Orthorhombic BaGaCuS3 from first principles

This crystal was modelled from BaScCuS3 (Cmcm) by replacing Sc by Ga.

How was it computed?
Structure relaxed by r2SCAN in the program VASP. Also run on that structure: the hybrid HSE06 (VASP). Relaxed separately: PBEsol (GPAW) and the machine-learned potential PET-MAD-S 1.6.

Computing times, on virtual CPUs of a shared AMD EPYC server
Method | k-points | One run
r2SCAN (VASP) | 7×7×3 | not given
r2SCAN (GPAW) | 7×7×3 | 7.4 min on 8 CPUs
PBEsol (GPAW) | 7×7×3 | 3.7 min on 2 CPUs
r2SCANh (VASP) | 4×4×2 | not given
HSE06 (VASP) | 4×4×2 | not given
PET-MAD-S 1.6 | n/a | under 1 s on 1 CPU
One run is the wall time to compute the 12-atom cell from scratch, at fixed geometry with those k-points, plus any analysis of its bands, orbitals and charges, which differs between methods.

A machine-learned potential finds that this structure, once disturbed, distorts and gains at least 37 meV per atom. The formation energy's elemental references include the S8 molecule.

Where are the atoms?
The crystal is orthorhombic (Cmcm). Its primitive cell in fractional coordinates:
a, b, c = 6.833, 6.833, 9.89 Å; α, β, γ = 90°, 90°, 147.49°
S 0.0566 0.9434 0.25
S 0.9434 0.0566 0.75
S 0.6228 0.3772 0.5448
S 0.3772 0.6228 0.4552
S 0.3772 0.6228 0.0448
S 0.6228 0.3772 0.9552
Ga 0 0 0
Ga 0 0 0.5
Cu 0.4575 0.5425 0.25
Cu 0.5425 0.4575 0.75
Ba 0.7436 0.2564 0.25
Ba 0.2564 0.7436 0.75

Ga has 6 S at 2.54 to 2.58 Å.

What does the calculation predict?
Method | Band gap (eV) | Formation energy (eV/atom) | Volume per atom (Å³) | Bulk modulus (GPa)
r2SCAN | 0.03 | −1.111 | 20.68 | n/a
HSE06 | 0.76 | n/a | n/a | n/a
PBEsol | 0.00 | −1.000 | 20.16 | n/a
PET-MAD-S 1.6 | n/a | −1.172 | 20.55 | 62

The r2SCAN gap is so narrow that the bands may be crossed or inverted.

What is known of its stability?
At 0 K, PET-MAD-S 1.6 finds a vibration that is very soft or unstable.